Mn2FePtCo2 (P4mm)

This crystal was modelled from Mn2FePtNi2 (P4mm; itself made from NiMn by substitution) by replacing Ni by Co.

We optimised the atoms and lattice with plane-wave PBEsol in VASP, keeping the symmetry. We then ran mBEEF (VASP) on the result. For comparison we relaxed it with the machine-learned potential MACE-MPA-0.

Computing times, on virtual CPUs of a shared Intel Xeon server
Method | k-points | One run
PBEsol (VASP) | 15×15×4 | not given
mBEEF (VASP) | 15×15×4 | not given
r2SCAN (Quantum ESPRESSO) | 15×15×4 | 21 min on 16 CPUs
MACE-MPA-0 | n/a | under 1 s on 1 CPU
PBEsol+DMFT (w2dynamics) | 16×16×6 | not given
One run is the wall time to compute the 6-atom cell from scratch, at fixed geometry with those k-points, plus any analysis of its bands, orbitals and charges, which differs between methods. DMFT's k-points and times are for primitive cells, which can have fewer atoms, and one run covers its bands and all the iterations of its loop.

The formation energy's elemental references include antiferromagnetic fcc Mn. The anisotropy is the energy with the spins across an axis, as a mean over such directions, less that with them along it. Here that axis is the crystal's main axis of symmetry. It is the spin-orbit part alone, with no dipolar or shape energy, for a perfectly ordered crystal at 0 K, from the magnetic force theorem on a finer k-mesh than the one listed (in the first method, 23×23×7). In tests on 17 metals, PBEsol gave the measured sign for 16, but came within a factor of two for only 10. mBEEF is a meta-GGA that was fitted to molecules, solids and adsorption together. The spins were started parallel, and another order may lie lower.

Tetragonal, P4mm (No. 99), with a = 2.863 Å, c = 8.894 Å
Mn 1a (0, 0, 0.355), 1a (0, 0, 0.666)
Fe 1a (0, 0, 0.976)
Co 1b (1/2, 1/2, 0.510), 1b (1/2, 1/2, 0.829)
Pt 1b (1/2, 1/2, 0.165)

Method | Formation energy (eV/atom) | Spin moment per atom (μB) | Volume per atom (Å³) | Magnetocrystalline anisotropy (positive for an easy axis), in meV/atom
PBEsol | −0.030 | 2.16 | 12.15 | 0.368
MACE-MPA-0 | −0.088 | n/a | 12.86 | n/a
mBEEF | n/a | 2.31 | n/a | n/a

It has no band gap in PBEsol, and the states at the Fermi level are mainly Mn d, Co d and Fe d. Dynamical mean-field theory (PBEsol+DMFT in w2dynamics; U = 7.3 eV and J = 0.88 eV on Co d; U = 6.6 eV and J = 0.82 eV on Fe d; U = 6 eV and J = 0.76 eV on Mn d) describes the paramagnet at 600 K. Such results depend on U and J. The paramagnet is a bad metal, in which d electrons of Mn and Fe scatter too strongly to form quasiparticles, so it has no mass enhancement. It has unscreened d moments of up to 3.5 μB.

At 0 K, MACE-MPA-0 finds no imaginary vibration in a supercell of 24 atoms.